Computed properties of TaNb2AlB8 (P6/mmm)

The starting structure is a calculated one, made by putting other elements into a structure from the Materials Project or the Crystallography Open Database and relaxing it with the learned potential PET-OMat.

We optimised the atoms and lattice with plane-wave r2SCAN in our DFT code, keeping the symmetry. For comparison we relaxed it with PBEsol (our DFT code).

Computing times, on virtual CPUs of a shared Intel Xeon server
Method | k-points | One run
r2SCAN (our DFT code) | 11×11×2 | 46 s on 1 CPU
PBEsol (our DFT code) | 11×11×2 | 31 s on 1 CPU
MS-PBEl (VASP) | 11×11×2 | not given
MS2 (GPAW) | 11×11×2 | not given
HSE06 (our DFT code) | 10×10×2 | 82 s on 2 CPUs
HISS+SOC (our DFT code) | 10×10×2 | 2.8 min on 8 CPUs
PBEsol+DMFT (w2dynamics) | 18×18×4 | not given
One run is the wall time to compute the 12-atom cell from scratch, at fixed geometry with those k-points, plus any analysis of its bands, orbitals and charges, which differs between methods. DMFT's k-points and times are for primitive cells, which can have fewer atoms, and one run covers its bands and all the iterations of its loop.

The resistivity is only the part that phonons cause in a perfect, ordered crystal, by the Boltzmann equation with harmonic phonons and no thermal expansion. In tests, half of 74 compounds measured 1.1 to 2 times r2SCAN's value, or 1.2 to 2.1 times PBEsol's, in part from their defects. A quarter measured more, carbides often several times as much, and a few about a third less than was computed. Spin-orbit coupling is left out, and can matter with Ta: in tests with Ta, W, Re, Ir and Pt, leaving it out put the resistivity 4 to 36% low. The mean over directions is the inverse of the mean conductivity, and is near a polycrystal's value.

data_TaNb2AlB8
_symmetry_space_group_name_H-M 'P6/mmm'
_symmetry_Int_Tables_number 191
_cell_length_a 3.055
_cell_length_b 3.055
_cell_length_c 13.442
_cell_angle_alpha 90
_cell_angle_beta 90
_cell_angle_gamma 120
loop_
_atom_site_label
_atom_site_fract_x
_atom_site_fract_y
_atom_site_fract_z
B1 0.3333 0.6667 0.1234
B2 0.3333 0.6667 0.3802
Al1 0 0 0.5
Nb1 0 0 0.2449
Ta1 0 0 0

Formation energy (eV/atom): r2SCAN gives −0.558, PBEsol gives −0.586
Volume per atom (Å³): r2SCAN gives 9.06, PBEsol gives 8.97
Resistivity from phonons at 300 K (mean over directions), in μΩ cm: r2SCAN gives 15.1, PBEsol gives 12.9
Bulk modulus (GPa): PBEsol gives 260

It has no band gap in r2SCAN, and the states at the Fermi level are mainly Nb d, B p and Ta d. It has none in HSE06 or HISS+SOC either. Dynamical mean-field theory (PBEsol+DMFT in w2dynamics; U = 3 eV and J = 0.48 eV on Nb d) describes the paramagnet at 600 K. Such results depend on U and J. The paramagnet is a Fermi liquid. It has a mass enhancement of 1.0 and no large unscreened d moment.

At 0 K, r2SCAN finds no imaginary vibration in a supercell of 600 atoms.